Crystal record: Sn3SO6 (Cmcm)

Sn3SO6 was modelled from Pb3SeO6 (Cmcm; itself made from Pb3SO6 by substitution) by replacing Se by S, then replacing Pb by Sn.

rev-vdW-DF2: plane-wave DFT (VASP), gave the structure
HSE06@PBE: hybrid DFT (GPAW), at the rev-vdW-DF2 geometry
r2SCAN+rVV10: meta-GGA DFT (VASP), relaxed for itself

Computing times, on virtual CPUs of a shared server
Method | k-points | One run
rev-vdW-DF2 (VASP) | 3×3×4 | not given
r2SCAN+rVV10 (VASP) | 3×3×4 | not given
HSE06@PBE (GPAW) | 2×2×2 | 5.2 min on 6 CPUs
One run is the wall time to compute the 20-atom cell from scratch, at fixed geometry with those k-points, plus any analysis of its bands, orbitals and charges, which differs between methods.

A machine-learned potential finds that this structure, once disturbed, distorts and gains at least 27 meV per atom. The HSE06@PBE k-mesh misses a band edge, which was reached by a step of 0.24 eV along the rev-vdW-DF2 bands. The formation energy's elemental references include the S8 molecule.

The crystal is orthorhombic, Cmcm (No. 63), with a = 10.088 Å, b = 11.803 Å, c = 5.716 Å. Its sites are O 8g (0.3774, 0.0518, 1/4), 8e (0.1378, 0, 0), 8f (0, 0.6940, 0.035); S 4c (0, 0.6253, 1/4); Sn 4c (0, 0.1039, 1/4), 8g (0.2469, 0.3985, 1/4). S has 4 O at 1.47 to 1.51 Å.

Band gap (eV): rev-vdW-DF2 gives 2.47, HSE06@PBE gives 3.44, r2SCAN+rVV10 gives 2.74
Formation energy (eV/atom): rev-vdW-DF2 gives −1.457, r2SCAN+rVV10 gives −1.486
Volume per atom (Å³): rev-vdW-DF2 gives 17.02, r2SCAN+rVV10 gives 16.43
Harmonic-mean electron mass (m_e): rev-vdW-DF2 gives 0.753, r2SCAN+rVV10 gives 1.393

In rev-vdW-DF2 the gap is indirect; the valence edge is mainly O p and Sn s; the conduction edge is mainly Sn p.